Hexagonal LuScH2Br4 from first principles

This crystal was built from LuHBr2 (P63/mmc) by making a 1 + 1 superlattice of Lu and Sc (0001) planes (on the ordered crystal's own axes), then rearranging the Sc and Lu atoms into a pattern of space group P-6.

Method
HSE06+D3: hybrid DFT (VASP), gave the structure
r2SCAN+D3(BJ): meta-GGA DFT (VASP), relaxed for itself
SevenNet-l3i5+D3(BJ): machine-learned potential, relaxed for itself

Computing times, on virtual CPUs of a shared Intel Xeon server
Method | k-points | One run
HSE06+D3 (VASP) | 2×2×1 | 9.2 min on 16 CPUs
r2SCAN+D3(BJ) (VASP) | 4×4×2 | 4.6 min on 12 CPUs
MS0 (VASP) | 4×4×2 | 10 min on 6 CPUs
DD-r2SCANH (VASP) | 2×2×1 | 8.3 min on 12 CPUs
SevenNet-l3i5+D3(BJ) | n/a | 1.3 s on 1 CPU
One run is the wall time to compute the 24-atom cell from scratch, at fixed geometry with those k-points, plus any analysis of its bands, orbitals and charges, which differs between methods. One run of DD-r2SCANH (VASP) leaves out the run for its permittivity. Semilocal runs correct the energies, forces and stresses of HSE06+D3 (VASP) for a coarse k-mesh, and a single run's time leaves them out.

The formation energy's elemental references include the Br2 molecule. HSE06+D3 (VASP): In tests on layered crystals, this functional mostly had a layer's own lattice within 1%, but put the layers 2 to 3% too far apart. The HSE06+D3 k-mesh is coarse, which can put its gap about 0.1 eV off.

Structure
{"space_group": "P-6 (No. 174)", "abc_angstrom": [6.343, 6.343, 14.312], "angles": [90, 90, 120], "sites": [["H", "3k", 0.3333, 0.0097, 0.5], ["H", "3j", 0.3225, 0.3224, 0], ["Br", "6l", 0.0001, 0.3285, 0.1313], ["Br", "6l", 0.3334, 0.3279, 0.3711], ["Sc", "1b", 0, 0, 0.5], ["Sc", "1f", 0.6667, 0.3333, 0.5], ["Lu", "1d", 0.3333, 0.6667, 0.5], ["Sc", "1a", 0, 0, 0], ["Lu", "1e", 0.6667, 0.3333, 0], ["Lu", "1c", 0.3333, 0.6667, 0]]}

Properties
Method | Band gap (eV) | Formation energy (eV/atom) | Volume per atom (Å³) | Bulk modulus (GPa)
HSE06+D3 | 3.99 | n/a | 20.78 | n/a
r2SCAN+D3(BJ) | 3.15 | −1.744 | 20.13 | n/a
SevenNet-l3i5+D3(BJ) | n/a | −1.594 | 19.85 | 37

In HSE06+D3 the gap is indirect; the valence edge is mainly Br p and H s.

Stability
At 0 K, SevenNet-l3i5+D3(BJ) finds no imaginary vibration at the zone centre.